Relaxed structures: Ba2ZnGe2O7

In Ba2ZnGe2O7, one Ge atom in 4 was replaced by Al, Ga or Sb. All runs used one cell of 24 atoms, in which the atoms and the lattice relaxed.

Ba2ZnGe2O7 (P-421m), relaxed in r2SCAN (VASP):
{"group": "P-42_1m", "cell": {"a": 8.373, "c": 5.572}, "sites": [["Ba", "4e", 0.1651, 0.3349, 0.5075], ["Ge", "4e", 0.1414, 0.6414, 0.0386], ["O", "2c", 0, 0.5, 0.158], ["O", "4e", 0.1386, 0.6386, 0.7285], ["O", "8f", 0.0798, 0.8171, 0.1874], ["Zn", "2a", 0, 0, 0]]}

Ba2ZnGe2O7 (P-421m), relaxed in PBEsol (VASP):
{"group": "P-42_1m", "cell": {"a": 8.336, "c": 5.537}, "sites": [["Ba", "4e", 0.1651, 0.3349, 0.5077], ["Ge", "4e", 0.1418, 0.6418, 0.0387], ["O", "2c", 0, 0.5, 0.1627], ["O", "4e", 0.1383, 0.6383, 0.7261], ["O", "8f", 0.0801, 0.8181, 0.191], ["Zn", "2a", 0, 0, 0]]}

Al substituting for Ge in Ba2ZnGe2O7 (P-421m), 1 in 4, spin-polarized, relaxed in r2SCAN (VASP):
24
Lattice="-0.0055 -0.0055 5.5191 8.3939 -0.0093 -0.0082 -0.0093 8.3939 -0.0082" pbc="T T T"
Ge 3.008 1.177 0.184
Ge 5.369 7.201 0.176
O 4.156 8.358 0.843
O 1.513 0.703 0.994
O 3.545 2.65 0.997
O 4.895 5.705 0.986
O 6.843 7.738 0.989
O 7.218 3.017 1.509
O 1.153 5.355 1.559
Ba 1.372 2.855 2.718
Ba 7.047 5.565 2.71
Ba 5.576 1.375 2.778
Ba 2.782 6.983 2.821
O 3.028 1.159 3.977
O 5.351 7.221 3.969
O 7.7 1.519 4.481
O 5.72 3.498 4.481
O 2.657 4.878 4.564
O 0.676 6.858 4.564
O -0.008 4.194 4.671
Ge 7.217 3.015 5.297
Al 1.149 5.35 5.346
Zn 8.385 -0.012 5.468
Zn 4.19 4.183 5.468

Al substituting for Ge in Ba2ZnGe2O7 (P-421m), 1 in 4, spin-polarized, relaxed in PBEsol (VASP):
24
Lattice="-0.0075 -0.0075 5.4812 8.3595 -0.0213 -0.0112 -0.0213 8.3595 -0.0112" pbc="T T T"
Ge 2.99 1.166 0.178
Ge 5.335 7.159 0.167
O 4.101 8.292 0.852
O 1.486 0.718 0.997
O 3.543 2.627 1.013
O 4.888 5.655 0.985
O 6.796 7.712 1.002
O 7.191 3 1.512
O 1.135 5.325 1.576
Ba 5.546 1.355 2.748
Ba 1.371 2.852 2.693
Ba 7.021 5.54 2.681
Ba 2.748 6.938 2.814
O 3.017 1.151 3.931
O 5.32 7.186 3.92
O 7.657 1.494 4.43
O 5.685 3.467 4.43
O 2.65 4.858 4.513
O 0.668 6.841 4.513
O -0.012 4.178 4.613
Ge 7.181 2.991 5.258
Al 1.142 5.333 5.317
Zn 8.34 -0.028 5.421
Zn 4.163 4.15 5.421

Ga substituting for Ge in Ba2ZnGe2O7 (P-421m), 1 in 4, spin-polarized, relaxed in r2SCAN (VASP):
24
Lattice="-0.0031 -0.0031 5.5382 8.4181 -0.0264 -0.0046 -0.0264 8.4181 -0.0046" pbc="T T T"
Ge 3.021 1.171 0.181
Ge 5.367 7.216 0.177
O 4.151 8.374 0.845
O 1.519 0.692 0.984
O 3.54 2.645 1.005
O 4.888 5.715 0.979
O 6.841 7.736 1.001
O 7.237 3.015 1.516
O 1.144 5.366 1.67
Ba 1.374 2.852 2.734
Ba 7.048 5.57 2.729
Ba 5.588 1.366 2.791
Ba 2.782 7.005 2.845
O 3.049 1.163 3.995
O 5.359 7.245 3.99
O 7.697 1.499 4.515
O 5.722 3.474 4.515
O 2.722 4.871 4.524
O 0.648 6.944 4.524
O 8.381 4.158 4.633
Ge 7.227 3.005 5.322
Ga 1.168 5.39 5.404
Zn 8.398 -0.015 5.5
Zn 4.207 4.176 5.5

Ga substituting for Ge in Ba2ZnGe2O7 (P-421m), 1 in 4, spin-polarized, relaxed in PBEsol (VASP):
24
Lattice="-0.0066 -0.0066 5.5147 8.365 -0.0419 -0.0099 -0.0419 8.365 -0.0099" pbc="T T T"
Ge 2.992 1.157 0.186
Ge 5.318 7.154 0.176
O 4.089 8.292 0.862
O 1.491 0.697 1.008
O 3.53 2.619 1.03
O 4.859 5.653 0.998
O 6.781 7.691 1.02
O 7.192 2.988 1.507
O 1.12 5.324 1.657
Ba 1.367 2.835 2.72
Ba 6.997 5.529 2.71
Ba 5.548 1.345 2.77
Ba 2.743 6.947 2.839
O 3.023 1.144 3.972
O 5.306 7.185 3.963
O 7.643 1.467 4.46
O 5.671 3.439 4.46
O 2.698 4.835 4.467
O 0.631 6.901 4.467
O 8.323 4.12 4.576
Ge 7.171 2.968 5.287
Ga 1.16 5.364 5.368
Zn 8.337 -0.039 5.469
Zn 4.164 4.134 5.469

Sb substituting for Ge in Ba2ZnGe2O7 (P-421m), 1 in 4, spin-polarized, relaxed in r2SCAN (VASP):
24
Lattice="-0.0284 -0.0284 5.6508 8.3863 -0.0631 -0.0426 -0.0631 8.3863 -0.0426" pbc="T T T"
Ge 3.003 1.148 0.195
Ge 5.309 7.165 0.152
O 4.217 -0.008 0.88
O 1.535 0.598 1.015
O 3.477 2.641 1.008
O 4.759 5.697 0.972
O 6.803 7.638 0.966
O 7.163 2.938 1.479
O 0.97 5.195 1.727
Ba 1.33 2.726 2.803
Ba 6.888 5.492 2.761
Ba 2.767 6.992 2.781
Ba 5.563 1.338 2.856
O 3.017 1.079 4.115
O 5.241 7.178 4.073
O 2.688 4.657 4.379
O 0.432 6.913 4.379
O 7.701 1.506 4.548
O 5.731 3.477 4.548
O -0.006 4.218 4.805
Ge 7.191 2.966 5.406
Sb 1.303 5.528 5.498
Zn 8.312 -0.046 5.567
Zn 4.179 4.087 5.567

Sb substituting for Ge in Ba2ZnGe2O7 (P-421m), 1 in 4, spin-polarized, relaxed in PBEsol (VASP):
24
Lattice="-0.0265 -0.0265 5.6167 8.3481 -0.0621 -0.0396 -0.0621 8.3481 -0.0396" pbc="T T T"
Ge 2.986 1.146 0.195
Ge 5.289 7.129 0.156
O 4.208 0.003 0.901
O 1.526 0.583 1.032
O 3.444 2.643 1.02
O 4.726 5.669 0.992
O 6.786 7.587 0.981
O 7.131 2.926 1.49
O 0.968 5.173 1.74
Ba 6.861 5.47 2.747
Ba 5.539 1.334 2.849
Ba 1.327 2.718 2.787
Ba 2.759 6.964 2.767
O 5.219 7.15 4.039
O 3.007 1.076 4.079
O 2.692 4.647 4.326
O 0.442 6.897 4.326
O 7.664 1.49 4.508
O 5.695 3.459 4.508
O -0.01 4.196 4.748
Ge 7.153 2.948 5.379
Zn 8.281 -0.05 5.535
Zn 4.155 4.076 5.535
Sb 1.3 5.505 5.465
